Relaxed structures: HfMn2Pt9

The amount of Ag in HfMn2Pt9 was varied, by putting it in place of one Pt atom (site 4 of 4) in cells of 48, 24 and 12 atoms. In each cell the atoms and the lattice relaxed.

HfMn2Pt9 (P4/mmm), spin-polarized, relaxed in r2SCAN+rVV10:
{"group": "P4/mmm", "cell": {"a": 3.932, "c": 11.769}, "sites": [["Hf", "1a", 0, 0, 0], ["Mn", "2g", 0, 0, 0.3383], ["Pt", "1c", 0.5, 0.5, 0], ["Pt", "2e", 0, 0.5, 0.5], ["Pt", "2h", 0.5, 0.5, 0.335], ["Pt", "4i", 0, 0.5, 0.1701]]}

HfMn2Pt9 (P4/mmm), spin-polarized, relaxed in HSE06:
{"group": "P4/mmm", "cell": {"a": 3.954, "c": 11.832}, "sites": [["Hf", "1a", 0, 0, 0], ["Mn", "2g", 0, 0, 0.3382], ["Pt", "1c", 0.5, 0.5, 0], ["Pt", "2e", 0, 0.5, 0.5], ["Pt", "2h", 0.5, 0.5, 0.3343], ["Pt", "4i", 0, 0.5, 0.1688]]}

Ag substituting for Pt (site 4 of 4) in HfMn2Pt9 (P4/mmm), 2.78% Ag, spin-polarized, relaxed in r2SCAN:
48
Lattice="0 7.9104 0 -7.9022 0 0 3.9511 3.9552 11.815" pbc="T T T"
Hf -3.951 0.009 -0.001
Hf -3.951 3.946 -0.001
Pt -5.919 5.933 0
Pt -1.983 5.933 0
Pt -3.951 1.978 1.999
Pt -5.928 3.956 2.005
Pt -1.975 3.956 2.005
Pt -3.951 5.933 1.998
Pt 0 5.933 2.004
Pt -5.928 7.909 2.005
Pt -1.975 7.909 2.005
Ag 0 1.978 2.061
Pt -5.893 1.978 3.964
Pt -2.009 1.978 3.964
Mn -3.951 3.956 4
Mn 0 3.981 4.021
Pt -5.92 5.933 3.95
Pt -1.982 5.933 3.95
Mn -3.951 7.91 4
Mn 0 7.884 4.021
Pt 0 1.978 5.887
Pt -1.976 3.956 5.907
Pt 1.976 3.956 5.907
Pt -3.951 5.933 5.905
Pt 0 5.933 5.914
Pt -1.976 7.91 5.907
Pt 1.976 7.91 5.907
Pt -3.951 9.888 5.947
Mn -3.951 3.963 7.819
Mn 0 3.95 7.81
Mn -3.951 7.903 7.819
Mn 0 7.915 7.81
Pt -1.983 5.933 7.857
Pt 1.983 5.933 7.857
Pt -1.969 9.888 7.861
Pt 1.969 9.888 7.861
Pt -1.972 3.959 9.809
Pt 1.972 3.959 9.809
Pt -3.951 5.933 9.816
Pt 0 5.933 9.782
Pt -1.972 7.907 9.809
Pt 1.972 7.907 9.809
Pt -3.951 9.888 9.804
Pt 0 9.888 9.803
Pt -1.989 5.933 11.812
Pt 1.989 5.933 11.812
Hf -3.951 7.943 11.786
Hf -3.951 11.833 11.786

Ag substituting for Pt (site 4 of 4) in HfMn2Pt9 (P4/mmm), 2.78% Ag, spin-polarized, relaxed in PBEsol:
48
Lattice="0 7.8428 0 -7.8379 0 0 3.919 3.9214 11.7287" pbc="T T T"
Pt -5.873 5.882 0.001
Pt -1.965 5.882 0.001
Pt -3.919 1.961 1.997
Pt -5.878 3.923 2.004
Pt -1.96 3.923 2.004
Pt -3.919 5.882 1.999
Pt 0 5.882 2.005
Pt -5.878 7.841 2.004
Pt -1.96 7.841 2.004
Ag 0 1.961 2.05
Pt -5.849 1.961 3.942
Pt -1.989 1.961 3.942
Pt -5.875 5.882 3.93
Pt -1.963 5.882 3.93
Mn -3.919 3.92 3.971
Mn 0 3.945 3.992
Mn -3.919 7.844 3.971
Mn 0 7.819 3.992
Pt 0 1.961 5.846
Pt -1.96 3.922 5.864
Pt 1.96 3.922 5.864
Pt -3.919 5.882 5.86
Pt 0 5.882 5.87
Pt -1.96 7.842 5.864
Pt 1.96 7.842 5.864
Pt -3.919 9.803 5.899
Mn -3.919 3.928 7.759
Mn 0 3.917 7.754
Pt -1.968 5.882 7.792
Pt 1.968 5.882 7.792
Mn -3.919 7.837 7.759
Mn 0 7.847 7.754
Pt -1.952 9.803 7.796
Pt 1.952 9.803 7.796
Pt -1.957 3.924 9.722
Pt 1.957 3.924 9.722
Pt -3.919 5.882 9.732
Pt 0 5.882 9.699
Pt -1.957 7.84 9.722
Pt 1.957 7.84 9.722
Pt -3.919 9.803 9.719
Pt 0 9.803 9.721
Hf 0 3.929 11.727
Pt -1.97 5.882 11.724
Pt 1.97 5.882 11.724
Hf 0 7.835 11.727
Hf -3.919 7.87 11.704
Hf -3.919 11.737 11.704

Ag substituting for Pt (site 4 of 4) in HfMn2Pt9 (P4/mmm), 5.56% Ag, spin-polarized, relaxed in r2SCAN:
24
Lattice="-3.9522 3.9653 0 -3.9522 -3.9653 0 0 3.9653 11.8224" pbc="T T T"
Pt -5.928 0 2
Pt -1.976 0 2
Pt -3.952 1.983 1.994
Ag -3.952 -1.983 2.059
Mn -3.952 0.025 4.035
Pt -5.899 1.983 3.965
Pt -2.006 1.983 3.965
Mn -3.952 3.94 4.035
Pt -3.952 -1.983 5.894
Pt -1.976 0 5.912
Pt -1.976 3.965 5.912
Pt -3.952 1.983 5.954
Mn -3.952 -0.004 7.812
Mn -3.952 3.969 7.812
Pt -5.928 1.983 7.862
Pt -1.977 1.983 7.862
Pt -3.952 1.983 9.819
Pt -5.928 3.965 9.816
Pt -1.976 3.965 9.816
Pt -3.952 5.948 9.783
Pt -5.905 1.983 11.816
Pt -1.999 1.983 11.816
Hf -3.952 4.011 11.787
Hf -3.952 7.885 11.787

Ag substituting for Pt (site 4 of 4) in HfMn2Pt9 (P4/mmm), 5.56% Ag, spin-polarized, relaxed in PBEsol:
24
Lattice="-3.9239 3.9312 0 -3.9239 -3.9312 0 0 3.9312 11.7145" pbc="T T T"
Ag -3.924 -1.966 2.046
Pt -5.886 0 1.998
Pt -1.962 0 1.998
Pt -3.924 1.966 1.992
Pt -5.859 1.966 3.936
Pt -1.989 1.966 3.936
Mn -3.924 0.025 3.996
Mn -3.924 3.906 3.996
Pt -3.924 -1.966 5.841
Pt -1.962 0 5.857
Pt -3.924 1.966 5.893
Pt -1.962 3.931 5.857
Mn -3.924 -0.003 7.741
Mn -3.924 3.934 7.741
Pt -5.886 1.966 7.783
Pt -1.962 1.966 7.783
Pt -3.924 1.966 9.716
Pt -5.886 3.931 9.71
Pt -1.962 3.931 9.71
Pt -3.924 5.897 9.686
Pt -5.869 1.966 11.708
Pt -1.979 1.966 11.708
Hf -3.924 3.968 11.685
Hf -3.924 7.826 11.685

Ag substituting for Pt (site 4 of 4) in HfMn2Pt9 (P4/mmm), 11.1% Ag, spin-polarized, relaxed in r2SCAN:
12
Lattice="3.9395 0 0 0 3.9621 0 0 0 11.9351" pbc="T T T"
Pt 1.97 0 2.006
Ag 0 1.981 2.06
Pt 1.97 1.981 4.008
Mn 0 0 4.102
Pt 1.97 0 5.974
Pt 0 1.981 5.991
Mn 0 0 7.89
Pt 1.97 1.981 7.94
Pt 1.97 0 9.91
Pt 0 1.981 9.887
Hf 0 0 11.861
Pt 1.97 1.981 11.916

Ag substituting for Pt (site 4 of 4) in HfMn2Pt9 (P4/mmm), 11.1% Ag, spin-polarized, relaxed in PBEsol:
12
Lattice="3.9093 0 0 0 3.9251 0 0 0 11.8364" pbc="T T T"
Pt 1.955 0 2.006
Ag 0 1.963 2.049
Pt 1.955 1.963 3.983
Mn 0 0 4.065
Pt 1.955 0 5.922
Pt 0 1.963 5.939
Mn 0 0 7.824
Pt 1.955 1.963 7.867
Pt 1.955 0 9.812
Pt 0 1.963 9.797
Hf 0 0 11.773
Pt 1.955 1.963 11.817

Ag substituting for Pt (site 4 of 4) in HfMn2Pt9 (P4/mmm), 11.1% Ag, spin-polarized, relaxed in r2SCAN+rVV10:
12
Lattice="3.9227 0 0 0 3.9458 0 0 0 11.8864" pbc="T T T"
Pt 1.961 0 2.002
Ag 0 1.973 2.051
Pt 1.961 1.973 3.992
Mn 0 0 4.08
Pt 1.961 0 5.949
Pt 0 1.973 5.966
Mn 0 0 7.859
Pt 1.961 1.973 7.907
Pt 0 1.973 9.846
Pt 1.961 0 9.868
Hf 0 0 11.818
Pt 1.961 1.973 11.868

Ag substituting for Pt (site 4 of 4) in HfMn2Pt9 (P4/mmm), 11.1% Ag, spin-polarized, relaxed in HSE06:
12
Lattice="3.9424 0 0 0 3.9698 0 0 0 11.9617" pbc="T T T"
Pt 1.971 0 1.992
Ag 0 1.985 2.057
Pt 1.971 1.985 4.017
Mn 0 0 4.11
Pt 1.971 0 5.996
Pt 0 1.985 6.009
Mn 0 0 7.912
Pt 1.971 1.985 7.965
Pt 1.971 0 9.938
Pt 0 1.985 9.922
Hf 0 0 11.88
Pt 1.971 1.985 11.935
